Computed properties of LiZr3 (I4/mmm)

This crystal was modelled from Pu (Im-3m) by replacing Pu by Li, then replacing 75% of the Li by Zr in an ordered pattern.

Method
We optimised the atoms and lattice with plane-wave r2SCAN in our DFT code, keeping the symmetry. We then ran RPA@r2SCAN (VASP) on the result. For comparison we relaxed it with the hybrid HSE06 (our DFT code) and PBEsol (our DFT code).

Computing times, on virtual CPUs of a shared AMD EPYC server
Method | k-points | One run
r2SCAN (our DFT code) | 10×10×10 | 24 s on 1 CPU
r2SCAN (VASP) | 10×10×10 | not given
PBEsol (our DFT code) | 10×10×10 | 19 s on 1 CPU
SCAN (VASP) | 10×10×10 | not given
HSE06 (our DFT code) | 8×8×8 | 32 s on 4 CPUs
RPA@r2SCAN (VASP) | n/a | not given
One run is the wall time to compute the 4-atom cell from scratch, at fixed geometry with those k-points, plus any analysis of its bands, orbitals and charges, which differs between methods. The RPA's time for a cell covers about twenty starts of its program, on the primitive cell and several k-meshes, which count as one run.

The RPA's numerical error is about 5 meV per atom in a crystal with a clear gap and 15 in one without, or at times three times that, so it doesn't resolve smaller differences. HSE06 tends to make a metal's bands too wide and its moments too large, so a GGA is often nearer to measurement. The density of states is a broadened average over interpolated bands, and can be 20% or more from the value at the Fermi level itself.

Structure
The crystal is tetragonal (I4/mmm). Its primitive cell in POSCAR format:
LiZr3
1.0
-3.0881 3.0881 0
0 0 -4.3673
-1.6163 -4.7044 2.1836
Zr Li
3 1
Direct
0 0 0
0.25 0.75 0.5
0.75 0.25 0.5
0.5 0.5 0

Properties
Property | r2SCAN | HSE06 | PBEsol | RPA@r2SCAN
Formation energy (eV/atom) | 0.226 | 0.274 | 0.178 | 0.226
Volume per atom (Å³) | 21.31 | 21.26 | 20.38 | n/a
Bulk modulus (GPa) | 71 | 72 | 76 | n/a
Density of states within 0.4 eV of E_F (states/eV per atom) | 1.03 | 0.88 | 1.02 | n/a
Shear modulus (GPa) | 27 | 29 | 31 | n/a

It has no band gap in r2SCAN, and the states at the Fermi level are mainly Zr d. It has none in HSE06 either.

Stability
At 0 K, PBEsol finds no imaginary vibration at the zone centre, though the machine-learned potential SevenNet-l3i5 finds almost no stiffness against one strain. In r2SCAN it is unstable against its elements. In RPA@r2SCAN (VASP), at the r2SCAN geometry, this crystal's energy of mixing from Li and Zr in the I4/mmm structure is 193.8 meV/atom.